Relaxed structures: ZrTiSSe3

A uniaxial stress strained ZrTiSSe3 along [001]. Positive strain is tensile. Indices refer to the conventional cell of the ordered crystal (Pm). The atoms and the rest of the lattice relaxed, so that the only stress is the imposed one.

ZrTiSSe3 (Pm), +0.5% uniaxial strain along [001], relaxed in r2SCAN+rVV10 (VASP):
{"group": "Pm", "cell": {"a": 6.053, "b": 3.639, "c": 6.344, "beta": 90.25}, "sites": [["S", "1a", 0.773, 0, 0.653], ["Se", "1a", 0.2477, 0, 0.3444], ["Se", "1b", 0.2587, 0.5, 0.8228], ["Se", "1b", 0.7349, 0.5, 0.18], ["Ti", "1b", 0.9929, 0.5, 0.5033], ["Zr", "1a", 0.9929, 0, 0.9965]]}

ZrTiSSe3 (Pm), +0.5% uniaxial strain along [001], relaxed in rev-vdW-DF2 (VASP):
{"group": "Pm", "cell": {"a": 6.001, "b": 3.607, "c": 6.294, "beta": 90.25}, "sites": [["S", "1a", 0.7674, 0, 0.6529], ["Se", "1a", 0.2541, 0, 0.3445], ["Se", "1b", 0.2661, 0.5, 0.8225], ["Se", "1b", 0.7277, 0.5, 0.1799], ["Ti", "1b", 0.9915, 0.5, 0.5036], ["Zr", "1a", 0.9932, 0, 0.9966]]}

ZrTiSSe3 (Pm), +1% uniaxial strain along [001], relaxed in r2SCAN+rVV10 (VASP):
{"group": "Pm", "cell": {"a": 6.047, "b": 3.635, "c": 6.375, "beta": 90.33}, "sites": [["S", "1a", 0.7732, 0, 0.6532], ["Se", "1a", 0.2473, 0, 0.3444], ["Se", "1b", 0.2586, 0.5, 0.8228], ["Se", "1b", 0.7352, 0.5, 0.1801], ["Ti", "1b", 0.9929, 0.5, 0.5032], ["Zr", "1a", 0.9928, 0, 0.9962]]}

ZrTiSSe3 (Pm), +1% uniaxial strain along [001], relaxed in rev-vdW-DF2 (VASP):
{"group": "Pm", "cell": {"a": 5.991, "b": 3.604, "c": 6.326, "beta": 90.35}, "sites": [["S", "1a", 0.7675, 0, 0.653], ["Se", "1a", 0.2539, 0, 0.3444], ["Se", "1b", 0.2661, 0.5, 0.8225], ["Se", "1b", 0.7278, 0.5, 0.18], ["Ti", "1b", 0.9917, 0.5, 0.5036], ["Zr", "1a", 0.993, 0, 0.9964]]}

ZrTiSSe3 (Pm), +1.5% uniaxial strain along [001], relaxed in r2SCAN+rVV10 (VASP):
{"group": "Pm", "cell": {"a": 6.04, "b": 3.632, "c": 6.407, "beta": 90.4}, "sites": [["S", "1a", 0.7734, 0, 0.6533], ["Se", "1a", 0.247, 0, 0.3444], ["Se", "1b", 0.2584, 0.5, 0.8228], ["Se", "1b", 0.7356, 0.5, 0.1802], ["Ti", "1b", 0.9929, 0.5, 0.5032], ["Zr", "1a", 0.9927, 0, 0.996]]}

ZrTiSSe3 (Pm), +1.5% uniaxial strain along [001], relaxed in rev-vdW-DF2 (VASP):
{"group": "Pm", "cell": {"a": 5.982, "b": 3.601, "c": 6.357, "beta": 90.43}, "sites": [["S", "1a", 0.7676, 0, 0.6532], ["Se", "1a", 0.2536, 0, 0.3443], ["Se", "1b", 0.266, 0.5, 0.8224], ["Se", "1b", 0.7281, 0.5, 0.1802], ["Ti", "1b", 0.9919, 0.5, 0.5037], ["Zr", "1a", 0.9928, 0, 0.9962]]}

ZrTiSSe3 (Pm), +1.5% uniaxial strain along [001], other dimensions held, relaxed in r2SCAN+rVV10 (VASP):
{"group": "Pm", "cell": {"a": 6.059, "b": 3.642, "c": 6.407, "beta": 90.2}, "sites": [["S", "1a", 0.7745, 0, 0.6537], ["Se", "1a", 0.246, 0, 0.3437], ["Se", "1b", 0.2573, 0.5, 0.8223], ["Se", "1b", 0.7365, 0.5, 0.1809], ["Ti", "1b", 0.993, 0.5, 0.5032], ["Zr", "1a", 0.9926, 0, 0.996]]}

ZrTiSSe3 (Pm), +1.5% uniaxial strain along [001], other dimensions held, relaxed in rev-vdW-DF2 (VASP):
{"group": "Pm", "cell": {"a": 6.008, "b": 3.611, "c": 6.357, "beta": 90.18}, "sites": [["S", "1a", 0.769, 0, 0.6539], ["Se", "1a", 0.2525, 0, 0.3434], ["Se", "1b", 0.2646, 0.5, 0.8217], ["Se", "1b", 0.7293, 0.5, 0.181], ["Ti", "1b", 0.9918, 0.5, 0.5037], ["Zr", "1a", 0.9928, 0, 0.9963]]}
